Relaxed structures: CoNiSi2

Films of CoNiSi2 with (100) faces were cut to different thicknesses. Each has the bulk's composition, and bare surfaces. Indices refer to the conventional cell of the ordered crystal (Pmn21). The in-plane lattice was held at the bulk's, and all atoms relaxed.

The (100) surface of CoNiSi2 (Pmn21), 4.7 Å film, relaxed in PBEsol (VASP):
12
Lattice="5.1687 0 0 0 5.725 0 0 0 16.1339" pbc="T T F"
Ni 3.802 1.729 6.549
Si 0.35 3.156 6.617
Si 2.92 5.383 6.574
Co 1.255 1.136 6.66
Si 4.838 0.437 8.067
Si 2.308 2.466 8.067
Co 3.922 4.008 8.067
Ni 1.32 4.63 8.067
Co 1.255 1.136 9.474
Si 0.35 3.156 9.517
Ni 3.802 1.729 9.585
Si 2.92 5.383 9.56

The (100) surface of CoNiSi2 (Pmn21), 6.3 Å film, relaxed in PBEsol (VASP):
16
Lattice="5.1687 0 0 0 5.725 0 0 0 17.7009" pbc="T T F"
Ni 3.789 1.729 6.602
Si 0.331 3.129 6.649
Si 2.915 5.39 6.584
Co 1.252 1.128 6.736
Ni 1.313 4.632 8.023
Si 4.813 0.412 8.074
Si 2.285 2.483 8.086
Co 3.913 3.996 8.069
Co 1.256 1.134 9.632
Si 0.356 3.274 9.627
Si 2.884 5.346 9.615
Ni 3.856 1.769 9.678
Co 3.916 3.991 10.965
Si 4.838 0.266 11.052
Si 2.254 2.527 11.117
Ni 1.38 4.592 11.098

The (100) surface of CoNiSi2 (Pmn21), 7.8 Å film, relaxed in PBEsol (VASP):
20
Lattice="5.1687 0 0 0 5.725 0 0 0 19.2678" pbc="T T F"
Si 0.337 3.14 6.635
Si 2.93 5.396 6.592
Co 1.251 1.125 6.737
Ni 3.803 1.729 6.651
Co 3.913 3.987 8.05
Ni 1.331 4.626 8.036
Si 4.834 0.386 8.086
Si 2.264 2.485 8.094
Co 1.266 1.111 9.634
Ni 3.856 1.781 9.634
Si 0.342 3.302 9.634
Si 2.925 5.307 9.634
Si 4.834 0.386 11.182
Si 2.264 2.485 11.173
Co 3.913 3.987 11.218
Ni 1.331 4.626 11.232
Co 1.251 1.125 12.531
Ni 3.803 1.729 12.617
Si 0.337 3.14 12.633
Si 2.93 5.396 12.676

The (100) surface of CoNiSi2 (Pmn21), 9.4 Å film, relaxed in PBEsol (VASP):
24
Lattice="5.1687 0 0 0 5.725 0 0 0 20.8348" pbc="T T F"
Ni 3.794 1.731 6.622
Si 0.338 3.137 6.612
Si 2.922 5.402 6.573
Co 1.239 1.123 6.709
Co 3.909 3.99 7.999
Ni 1.327 4.62 8.035
Si 4.829 0.398 8.077
Si 2.264 2.476 8.078
Co 1.268 1.11 9.605
Si 0.314 3.296 9.624
Si 2.945 5.292 9.63
Ni 3.841 1.774 9.654
Si 4.855 0.434 11.211
Si 2.224 2.43 11.204
Co 3.9 3.973 11.23
Ni 1.328 4.636 11.181
Co 1.26 1.127 12.836
Ni 3.841 1.758 12.799
Si 0.34 3.26 12.757
Si 2.905 5.338 12.757
Co 3.93 3.986 14.125
Si 4.83 0.275 14.222
Ni 1.374 4.593 14.213
Si 2.246 2.54 14.262
